Relaxed structures: ZnTiO3

In ZnTiO3, one Zn atom in 8 was replaced by Co or Se. All runs used one cell of 40 atoms, in which the atoms and the lattice relaxed.

ZnTiO3 (R-3), relaxed in r2SCAN (VASP):
{"group": "R-3", "cell": {"a": 5.082, "c": 13.891}, "sites": [["O", "18f", 0.0167, 0.6462, 0.921], ["Ti", "6c", 0, 0, 0.3536], ["Zn", "6c", 0, 0, 0.1392]]}

Co substituting for Zn in ZnTiO3 (R-3), 1 in 8, spin-polarized, relaxed in r2SCAN (VASP):
{"group": "R3", "cell": {"a": 10.16, "c": 13.882}, "sites": [["Co", "3a", 0, 0, 0.1427], ["O", "9b", 0.0087, 0.1842, 0.0788], ["O", "9b", 0.0088, 0.685, 0.0788], ["O", "9b", 0.0105, 0.1586, 0.7458], ["O", "9b", 0.0184, 0.8435, 0.5876], ["O", "9b", 0.0185, 0.3434, 0.5876], ["O", "9b", 0.1563, 0.675, 0.5873], ["O", "9b", 0.1577, 0.147, 0.2533], ["O", "9b", 0.1751, 0.0185, 0.4123], ["Ti", "3a", 0, 0, 0.3541], ["Ti", "3a", 0, 0, 0.6464], ["Ti", "9b", 0.0003, 0.5001, 0.6464], ["Ti", "9b", 0.1669, 0.833, 0.6871], ["Zn", "3a", 0, 0, 0.8606], ["Zn", "9b", 0.0002, 0.5002, 0.8607], ["Zn", "9b", 0.1667, 0.3335, 0.4728]]}

Co substituting for Zn in ZnTiO3 (R-3), 1 in 8, spin-polarized, relaxed in PBEsol (VASP):
{"group": "R3", "cell": {"a": 10.126, "c": 13.819}, "sites": [["Co", "3a", 0, 0, 0.1438], ["O", "9b", 0.0088, 0.1822, 0.0789], ["O", "9b", 0.0088, 0.6573, 0.7453], ["O", "9b", 0.0108, 0.1589, 0.7461], ["O", "9b", 0.0183, 0.8433, 0.5876], ["O", "9b", 0.0185, 0.3432, 0.5878], ["O", "9b", 0.1561, 0.6752, 0.5871], ["O", "9b", 0.1571, 0.1457, 0.2524], ["O", "9b", 0.1754, 0.0186, 0.4123], ["Ti", "3a", 0, 0, 0.3542], ["Ti", "3a", 0, 0, 0.6462], ["Ti", "9b", 0.0004, 0.5001, 0.6462], ["Ti", "9b", 0.1671, 0.8326, 0.6876], ["Zn", "3a", 0, 0, 0.8606], ["Zn", "9b", 0.0005, 0.5005, 0.8608], ["Zn", "9b", 0.1665, 0.3335, 0.4729]]}

Se substituting for Zn in ZnTiO3 (R-3), 1 in 8, relaxed in r2SCAN (VASP):
{"group": "R3", "cell": {"a": 10.244, "c": 13.96}, "sites": [["O", "9b", 0.0059, 0.1963, 0.0818], ["O", "9b", 0.007, 0.6886, 0.0814], ["O", "9b", 0.0092, 0.1565, 0.7457], ["O", "9b", 0.0164, 0.8437, 0.5893], ["O", "9b", 0.0197, 0.3437, 0.5877], ["O", "9b", 0.1524, 0.6751, 0.5885], ["O", "9b", 0.1616, 0.157, 0.2628], ["O", "9b", 0.1742, 0.0178, 0.4133], ["Se", "3a", 0, 0, 0.0878], ["Ti", "3a", 0, 0, 0.3508], ["Ti", "3a", 0, 0, 0.65], ["Ti", "9b", 0.0089, 0.5076, 0.3502], ["Ti", "9b", 0.1691, 0.3388, 0.9797], ["Zn", "3a", 0, 0, 0.8723], ["Zn", "9b", 0.0017, 0.4991, 0.8618], ["Zn", "9b", 0.1659, 0.8325, 0.4709]]}

Se substituting for Zn in ZnTiO3 (R-3), 1 in 8, relaxed in PBEsol (VASP):
{"group": "R3", "cell": {"a": 10.219, "c": 13.893}, "sites": [["O", "9b", 0.0054, 0.196, 0.0815], ["O", "9b", 0.0079, 0.6884, 0.0817], ["O", "9b", 0.0094, 0.1564, 0.7463], ["O", "9b", 0.0161, 0.8436, 0.5894], ["O", "9b", 0.0196, 0.3429, 0.5872], ["O", "9b", 0.1523, 0.675, 0.5891], ["O", "9b", 0.1612, 0.1559, 0.2618], ["O", "9b", 0.1743, 0.0178, 0.4129], ["Se", "3a", 0, 0, 0.0877], ["Ti", "3a", 0, 0, 0.3507], ["Ti", "3a", 0, 0, 0.6502], ["Ti", "9b", 0.0093, 0.5088, 0.3508], ["Ti", "9b", 0.1684, 0.3392, 0.9791], ["Zn", "3a", 0, 0, 0.8725], ["Zn", "9b", 0.0001, 0.5001, 0.1382], ["Zn", "9b", 0.0017, 0.4998, 0.8617]]}
